Computed properties of Ti2Ir3Ru3 (P-3m1)

This crystal was built from NbRu3 (P63/mmc) by making a 2 + 2 superlattice of Ru and Ir (0001) planes, then replacing Nb by Ti.

How was it computed?
We optimised the atoms and lattice with plane-wave r2SCAN in our DFT code, keeping the symmetry. For comparison we relaxed it with the hybrid HSE06 (our DFT code) and PBEsol (our DFT code).

Computing times, on virtual CPUs of a shared AMD EPYC server
Method | k-points | One run
r2SCAN (our DFT code) | 6×6×4 | 91 s on 1 CPU
PBEsol (our DFT code) | 6×6×4 | 42 s on 1 CPU
SCAN (VASP) | 6×6×4 | not given
HSE06 (our DFT code) | 6×6×4 | 70 s on 8 CPUs
HSE12s+SOC (our DFT code) | 6×6×4 | 7 min on 16 CPUs
One run is the wall time to compute the 16-atom cell from scratch, at fixed geometry with those k-points, plus any analysis of its bands, orbitals and charges, which differs between methods.

HSE06 tends to make a metal's bands too wide and its moments too large, so a GGA is often nearer to measurement. The density of states is a broadened average over interpolated bands, and can be 20% or more from the value at the Fermi level itself.

What does the calculation predict?
Property | Method and value
Formation energy (eV/atom) | r2SCAN gives −0.482, HSE06 gives −0.539, PBEsol gives −0.438
Volume per atom (Å³) | r2SCAN gives 14.23, HSE06 gives 14.04, PBEsol gives 14.01
Bulk modulus (GPa) | r2SCAN gives 278, HSE06 gives 293, PBEsol gives 287
Density of states within 0.4 eV of E_F (states/eV per atom) | r2SCAN gives 0.95, HSE06 gives 0.62, PBEsol gives 1.02

It has no band gap in r2SCAN, and the states at the Fermi level are mainly Ru d and Ir d. It has none in HSE06 or HSE12s+SOC either.

What is known of its stability?
At 0 K, PBEsol finds no imaginary vibration at the zone centre.

Where are the atoms?
The crystal is trigonal (P-3m1). Its primitive cell in extended XYZ format, in Å:
16
Lattice="5.4677 0 0 -2.7339 4.7352 0 0 0 8.7953" pbc="T T T"
Ti 2.734 1.578 1.271
Ti 2.734 1.578 5.416
Ti 0 3.157 3.126
Ti 0 3.157 7.777
Ir 1.39 3.959 1.052
Ir 1.344 0.776 3.346
Ir 2.734 3.183 3.346
Ir 0 1.552 1.052
Ir -1.39 3.959 1.052
Ir 4.124 0.776 3.346
Ru 1.337 3.928 5.567
Ru 1.397 0.807 7.626
Ru 2.734 3.122 7.626
Ru 0 1.613 5.567
Ru -1.337 3.928 5.567
Ru 4.07 0.807 7.626